Crystal record: SnZnSeTe (P21/m)

SnZnSeTe was modelled from SnGeSeTe (P21/m; itself made from GeTe by substitution) by replacing Ge by Zn.

How was it computed?
rev-vdW-DF2: plane-wave DFT (VASP), gave the structure
HSE06: hybrid DFT (VASP), at the rev-vdW-DF2 geometry
r2SCAN+rVV10: meta-GGA DFT (VASP), at the rev-vdW-DF2 geometry

Computing times, on virtual CPUs of a shared AMD EPYC server
Method | k-points | One run
rev-vdW-DF2 (VASP) | 9×10×4 | 3.2 min on 6 CPUs
r2SCAN+rVV10 (VASP) | 9×10×4 | 14 min on 4 CPUs
HSE06 (VASP) | 5×6×2 | 32 min on 16 CPUs
One run is the wall time to compute the 8-atom cell from scratch, at fixed geometry with those k-points, plus any analysis of its bands, orbitals and charges, which differs between methods.

An atom moved by 1.6 Å as the cell relaxed, so its bonds may not be those that it was built with. The cell's proportions changed by 27% as it relaxed. Spin-orbit coupling is left out of the properties listed below, though the crystal holds Te.

Where are the atoms?
data_SnZnSeTe
_symmetry_space_group_name_H-M 'P21/m'
_symmetry_Int_Tables_number 11
_cell_length_a 4.98
_cell_length_b 4.235
_cell_length_c 10.72
_cell_angle_alpha 90
_cell_angle_beta 101.52
_cell_angle_gamma 90
loop_
_atom_site_label
_atom_site_fract_x
_atom_site_fract_y
_atom_site_fract_z
Zn1 0.5406 0.75 0.1127
Se1 0.2631 0.25 0.094
Sn1 0.3062 0.25 0.3652
Te1 0.113 0.25 0.6631

What does the calculation predict?
Property | Method and value
Band gap (eV) | rev-vdW-DF2 gives 0.50, HSE06 gives 0.89, r2SCAN+rVV10 gives 0.71
Formation energy (eV/atom) | rev-vdW-DF2 gives −0.357
Volume per atom (Å³) | rev-vdW-DF2 gives 27.69
Harmonic-mean electron mass (m_e) | r2SCAN+rVV10 gives 0.299
Harmonic-mean hole mass (m_e) | r2SCAN+rVV10 gives 0.47

In rev-vdW-DF2 the gap is indirect; the valence edge is mainly Te p.